Relaxed structures: ZrAg

A uniaxial stress strained ZrAg along [110]. Positive strain is tensile. The atoms and the rest of the lattice relaxed, so that the only stress is the imposed one.

ZrAg (P4/nmm), +1.2% uniaxial strain along [110], relaxed in PBEsol (our DFT code):
{"group": "Cmme", "cell": {"a": 4.873, "b": 4.932, "c": 6.481}, "sites": [["Ag", "4g", 0, 0.25, 0.6141], ["Zr", "4g", 0, 0.25, 0.1446]]}

ZrAg (P4/nmm), +1.2% uniaxial strain along [110], relaxed in rVV10 (VASP):
{"group": "Cmme", "cell": {"a": 4.974, "b": 5.032, "c": 6.622}, "sites": [["Ag", "4g", 0, 0.25, 0.6159], ["Zr", "4g", 0, 0.25, 0.1429]]}

ZrAg (P4/nmm), +1.2% uniaxial strain along [110], relaxed in r2SCAN (our DFT code):
{"group": "Cmme", "cell": {"a": 4.922, "b": 4.983, "c": 6.557}, "sites": [["Ag", "4g", 0, 0.25, 0.6135], ["Zr", "4g", 0, 0.25, 0.1446]]}

ZrAg (P4/nmm), +1.2% uniaxial strain along [110], relaxed in LDA (SIESTA):
{"group": "Cmme", "cell": {"a": 4.821, "b": 4.881, "c": 6.448}, "sites": [["Ag", "4g", 0, 0.25, 0.6141], ["Zr", "4g", 0, 0.25, 0.1445]]}

ZrAg (P4/nmm), +2.4% uniaxial strain along [110], relaxed in PBEsol (our DFT code):
{"group": "Cmme", "cell": {"a": 4.872, "b": 4.99, "c": 6.44}, "sites": [["Ag", "4g", 0, 0.25, 0.6146], ["Zr", "4g", 0, 0.25, 0.1447]]}

ZrAg (P4/nmm), +2.4% uniaxial strain along [110], relaxed in rVV10 (VASP):
{"group": "Cmme", "cell": {"a": 4.975, "b": 5.091, "c": 6.577}, "sites": [["Ag", "4g", 0, 0.25, 0.6164], ["Zr", "4g", 0, 0.25, 0.143]]}

ZrAg (P4/nmm), +2.4% uniaxial strain along [110], relaxed in r2SCAN (our DFT code):
{"group": "Cmme", "cell": {"a": 4.921, "b": 5.042, "c": 6.516}, "sites": [["Ag", "4g", 0, 0.25, 0.6141], ["Zr", "4g", 0, 0.25, 0.1447]]}

ZrAg (P4/nmm), +2.4% uniaxial strain along [110], relaxed in LDA (SIESTA):
{"group": "Cmme", "cell": {"a": 4.819, "b": 4.939, "c": 6.407}, "sites": [["Ag", "4g", 0, 0.25, 0.6146], ["Zr", "4g", 0, 0.25, 0.1446]]}

ZrAg (P4/nmm), +3.6% uniaxial strain along [110], relaxed in PBEsol (our DFT code):
{"group": "Cmme", "cell": {"a": 4.871, "b": 5.049, "c": 6.402}, "sites": [["Ag", "4g", 0, 0.25, 0.6152], ["Zr", "4g", 0, 0.25, 0.1448]]}

ZrAg (P4/nmm), +3.6% uniaxial strain along [110], relaxed in rVV10 (VASP):
{"group": "Cmme", "cell": {"a": 4.977, "b": 5.151, "c": 6.535}, "sites": [["Ag", "4g", 0, 0.25, 0.617], ["Zr", "4g", 0, 0.25, 0.1431]]}

ZrAg (P4/nmm), +3.6% uniaxial strain along [110], relaxed in r2SCAN (our DFT code):
{"group": "Cmme", "cell": {"a": 4.921, "b": 5.101, "c": 6.478}, "sites": [["Ag", "4g", 0, 0.25, 0.6146], ["Zr", "4g", 0, 0.25, 0.1449]]}

ZrAg (P4/nmm), +3.6% uniaxial strain along [110], relaxed in LDA (SIESTA):
{"group": "Cmme", "cell": {"a": 4.819, "b": 4.997, "c": 6.369}, "sites": [["Ag", "4g", 0, 0.25, 0.6152], ["Zr", "4g", 0, 0.25, 0.1447]]}

ZrAg (P4/nmm), +3.6% uniaxial strain along [110], other dimensions held, relaxed in PBEsol (our DFT code):
{"group": "Cmme", "cell": {"a": 4.874, "b": 5.049, "c": 6.526}, "sites": [["Ag", "4g", 0, 0.25, 0.6145], ["Zr", "4g", 0, 0.25, 0.1447]]}

ZrAg (P4/nmm), +3.6% uniaxial strain along [110], other dimensions held, relaxed in rVV10 (VASP):
{"group": "Cmme", "cell": {"a": 4.972, "b": 5.151, "c": 6.67}, "sites": [["Ag", "4g", 0, 0.25, 0.6165], ["Zr", "4g", 0, 0.25, 0.1427]]}

ZrAg (P4/nmm), +3.6% uniaxial strain along [110], other dimensions held, relaxed in r2SCAN (our DFT code):
{"group": "Cmme", "cell": {"a": 4.924, "b": 5.101, "c": 6.601}, "sites": [["Ag", "4g", 0, 0.25, 0.614], ["Zr", "4g", 0, 0.25, 0.1445]]}

ZrAg (P4/nmm), +3.6% uniaxial strain along [110], other dimensions held, relaxed in LDA (SIESTA):
{"group": "Cmme", "cell": {"a": 4.824, "b": 4.997, "c": 6.491}, "sites": [["Ag", "4g", 0, 0.25, 0.6145], ["Zr", "4g", 0, 0.25, 0.1447]]}
